Crystal record: GdFeCo3C (P6/mmm)

The starting structure is that of YFeCo3B (P6/mmm), with Y replaced by Gd, and B replaced by C.

VASP relaxed the atoms and the lattice in PBE+U, with PBE PAW potentials (C, Fe_pv, Co, Gd), a 520 eV cutoff, Gaussian smearing of 0.1 eV, U = 6 eV on Gd f and 6×6×4 k-points along the computed cell's own vectors. The spins are collinear and spin–orbit coupling is left out, so no moment has an orbital part. An atom's moment is the part within a sphere round it, so the atoms' moments needn't add up to the cell's. In a test, such moments on V to Ni lay typically 0.2 to 0.4 μB from measured ordered moments. In a test, a search of spin orders like the one below ended with antiparallel spins for three in four known antiferromagnets, and with parallel ones for seven in eight ferromagnets.

Computing times, on virtual CPUs of a shared Intel Xeon server
Method | k-points | Work | Runs | Total CPU time
PBE+U (VASP) | 6×6×4 | 1 cell of 12 atoms, relaxed | 5 | 3.9 h
A total includes any relaxation, mostly from another method's geometry, and further runs for band edges, spin states, other properties or references, whose cells and meshes can differ.

The PBE+U formation energy is against the pure elements, each relaxed by the same method, and has no fitted corrections. In a test on known compounds, such values lay typically 0.05 eV per atom from measured enthalpies, and over 0.18 in one case of ten. It doesn't show whether the crystal is stable against other compounds.

Property | Method and value
Net spin moment of the 12-atom cell | PBE+U gives 6.25 μB
Formation energy | PBE+U gives −0.157 eV/atom
Volume | PBE+U gives 12.35 Å³ per atom

In PBE+U the state given has antiparallel spins that don't cancel, and no gap or one of under 0.1 eV. Its spins started with sizes of 3 μB on Fe, 2.5 μB on Co and 7 μB on Gd. The crystal was first relaxed from a start with the spin of Gd opposed to those of the 3d metals, and two other patterns of signs were then tried at that geometry. The first state is the one given. The nearest other had antiparallel spins that don't cancel, with a net moment of 7.72 μB for this cell, and lay 10 meV per atom of Co, Fe or Gd above it. An order that wasn't tried may lie lower. The relaxation kept the symmetry of the atoms and their starting spins. Any distortions of under 0.02 Å were then averaged out.

The crystal is hexagonal (P6/mmm). Its 12-atom cell in JSON:
{"lattice_angstrom": [[5.0751, 0.0, 0.0], [-2.5376, 4.3952, 0.0], [0.0, 0.0, 6.6452]], "species": ["C", "C", "Fe", "Fe", "Co", "Co", "Co", "Co", "Co", "Co", "Gd", "Gd"], "fractional": [[0.6667, 0.3333, 0.5], [0.3333, 0.6667, 0.5], [0.6667, 0.3333, 0.0], [0.3333, 0.6667, 0.0], [0.5, 0.5, 0.6983], [0.5, 0.0, 0.6983], [0.0, 0.5, 0.6983], [0.5, 0.5, 0.3017], [0.5, 0.0, 0.3017], [0.0, 0.5, 0.3017], [0.0, 0.0, 0.0], [0.0, 0.0, 0.5]]}

Spin moments in μB, in the same order of atoms:
PBE+U: 0.01 0.01 −2.71 −2.71 −0.55 −0.55 −0.55 −0.55 −0.55 −0.55 6.98 6.99